Relaxed structures: SnPbSe2

One point defect at a time was put into SnPbSe2: Se-on-Pb antisite; Pb-on-Se antisite (next to 4 Pb and 2 Sn); Se vacancy (next to 2 Pb and 4 Sn). The perfect cell has 32 atoms. Its lattice was held, and the atoms relaxed.

A neutral Se-on-Pb antisite in SnPbSe2 (P4/mmm), 32-atom cell, relaxed in PBEsol (VASP):
{"group": "I4/mmm", "cell": {"a": 12.066, "c": 12.056}, "sites": [["Pb", "2b", 0, 0, 0.5], ["Pb", "4c", 0, 0.5, 0], ["Pb", "8h", 0.2498, 0.2498, 0], ["Se", "2a", 0, 0, 0], ["Se", "4d", 0, 0.5, 0.25], ["Se", "4e", 0, 0, 0.2438], ["Se", "8f", 0.25, 0.25, 0.25], ["Se", "8i", 0, 0.244, 0], ["Se", "8j", 0, 0.2501, 0.5], ["Sn", "16n", 0, 0.2499, 0.2501]]}

A neutral Pb-on-Se antisite (next to 4 Pb and 2 Sn) in SnPbSe2 (P4/mmm), 32-atom cell, relaxed in PBEsol (VASP):
{"group": "I4/mmm", "cell": {"a": 12.066, "c": 12.056}, "sites": [["Pb", "2b", 0, 0, 0.5], ["Pb", "8i", 0, 0.2501, 0], ["Pb", "8j", 0, 0.2563, 0.5], ["Se", "2a", 0, 0, 0], ["Se", "4c", 0, 0.5, 0], ["Se", "8h", 0.2492, 0.2492, 0], ["Se", "16n", 0, 0.2508, 0.2491], ["Sn", "4d", 0, 0.5, 0.25], ["Sn", "4e", 0, 0, 0.244], ["Sn", "8f", 0.25, 0.25, 0.25]]}

A neutral Se vacancy (next to 2 Pb and 4 Sn) in SnPbSe2 (P4/mmm), 32-atom cell, relaxed in PBEsol (VASP):
{"group": "I4/mmm", "cell": {"a": 12.066, "c": 12.056}, "sites": [["Pb", "4d", 0, 0.5, 0.25], ["Pb", "4e", 0, 0, 0.2326], ["Pb", "8f", 0.25, 0.25, 0.25], ["Se", "2b", 0, 0, 0.5], ["Se", "4c", 0, 0.5, 0], ["Se", "8h", 0.2497, 0.2497, 0.5], ["Se", "16n", 0, 0.2495, 0.25], ["Sn", "8i", 0, 0.2475, 0], ["Sn", "8j", 0, 0.2473, 0.5]]}
